Orthorhombic AgSnSb2 from first principles

This crystal was built from AuSnSb2 (P2/m) by replacing Au by Ag.

Structure relaxed by PBEsol in our DFT code. Relaxed separately: the hybrid HSE06 (our DFT code) and the machine-learned potential PET-MAD-S 1.6.

Computing times, on virtual CPUs of a shared AMD EPYC server
Method | k-points | One run
PBEsol (our DFT code) | 8×9×8 | 34 s on 1 CPU
r2SCAN (VASP) | 8×9×8 | not given
mBEEF (VASP) | 8×9×8 | not given
HSE06 (our DFT code) | 7×7×7 | 36 s on 4 CPUs
HISS (our DFT code) | 7×7×7 | 42 s on 4 CPUs
PET-MAD-S 1.6 | n/a | under 1 s on 1 CPU
One run is the wall time to compute the 4-atom cell from scratch, at fixed geometry with those k-points, plus any analysis of its bands, orbitals and charges, which differs between methods.

A machine-learned potential finds that this structure, once disturbed, distorts and gains at least 11 meV per atom. HSE06 tends to make a metal's bands too wide and its moments too large, so a GGA is often nearer to measurement. The density of states is a broadened average over interpolated bands, and can be 20% or more from the value at the Fermi level itself.

{"space_group": "Cmmm (No. 65)", "abc_angstrom": [5.89, 8.258, 4.181], "angles": [90, 90, 90], "sites": [["Sn", "2b", 0, 0.5, 0], ["Sb", "4j", 0, 0.2248, 0.5], ["Ag", "2a", 0, 0, 0]]}

Formation energy (eV/atom): PBEsol gives 0.074, HSE06 gives 0.144, PET-MAD-S 1.6 gives 0.147
Volume per atom (Å³): PBEsol gives 25.42, HSE06 gives 26.12, PET-MAD-S 1.6 gives 26.19
Bulk modulus (GPa): PBEsol gives 65, PET-MAD-S 1.6 gives 62
Density of states at E_F (states/eV per atom): PBEsol gives 0.48, HSE06 gives 0.40
Shear modulus (GPa): PBEsol gives 18, PET-MAD-S 1.6 gives 17
Debye temperature from elasticity (K): PBEsol gives 175, PET-MAD-S 1.6 gives 171

It has no band gap in PBEsol, and the states at the Fermi level are mainly Sb p and Sn p. It has none in HSE06 or HISS either. With 11×13×11 k-points in place of 8×9×8, PBEsol gives a density of states at E_F of 0.52 states/eV per atom.

At 0 K, PBEsol finds no imaginary vibration at the zone centre, though r2SCAN in the program VASP finds it unstable, with imaginary vibration at the zone centre (down to 43i cm⁻¹). In PBEsol it is unstable against its elements.